Tetragonal GaAlSeO6 from first principles

GaAlSeO6 was built from GaAlTeO6 (P-421m; itself made from Ga2TeO6 by substitution) by replacing Te by Se.

PBE: plane-wave DFT (our DFT code), gave the structure
PET-MAD-S 1.6: machine-learned potential, relaxed for itself
LDA: plane-wave DFT (VASP), at the PBE geometry

Computing times, on virtual CPUs of a shared Intel Xeon (Granite Rapids) server
Method | k-points | One run
PBE (our DFT code) | 5×5×2 | 59 s on 1 CPU
LDA (VASP) | 5×5×2 | not given
PET-MAD-S 1.6 | n/a | under 1 s on 1 CPU
One run is the wall time to compute the 18-atom cell from scratch, at fixed geometry with those k-points, plus any analysis of its bands, orbitals and charges, which differs between methods.

data_GaAlSeO6
_symmetry_space_group_name_H-M 'P-421m'
_symmetry_Int_Tables_number 113
_cell_length_a 4.472
_cell_length_b 4.472
_cell_length_c 8.683
_cell_angle_alpha 90
_cell_angle_beta 90
_cell_angle_gamma 90
loop_
_atom_site_label
_atom_site_fract_x
_atom_site_fract_y
_atom_site_fract_z
O1 0.1896 0.3104 0.4135
O2 0.1875 0.3125 0.0963
O3 0.7059 0.2059 0.2578
Al1 0.5 0 0.4165
Ga1 0.5 0 0.0864
Se1 0 0.5 0.2558

Al has 6 O at 1.90 to 1.96 Å; Ga has 6 O at 1.98 Å; Se has 6 O at 1.82 to 1.86 Å.

Property | PBE | PET-MAD-S 1.6 | LDA
Band gap (eV) | 0.55 | n/a | 0.44
Formation energy (eV/atom) | −1.495 | n/a | n/a
Volume per atom (Å³) | 9.65 | 9.24 | n/a
Bulk modulus (GPa) | 188 | 220 | n/a
Harmonic-mean electron mass (m_e) | 0.258 | n/a | 0.257
Harmonic-mean hole mass (m_e) | 1.51 | n/a | 1.46
Shear modulus (GPa) | 112 | 135 | n/a
Highest TO phonon at Γ (cm⁻¹) | 775 | 833 | n/a

In PBE the gap is direct; the valence edge is mainly O p; the conduction edge is mainly O p, Se s and O s.

At 0 K, PBE finds no imaginary vibration at the zone centre.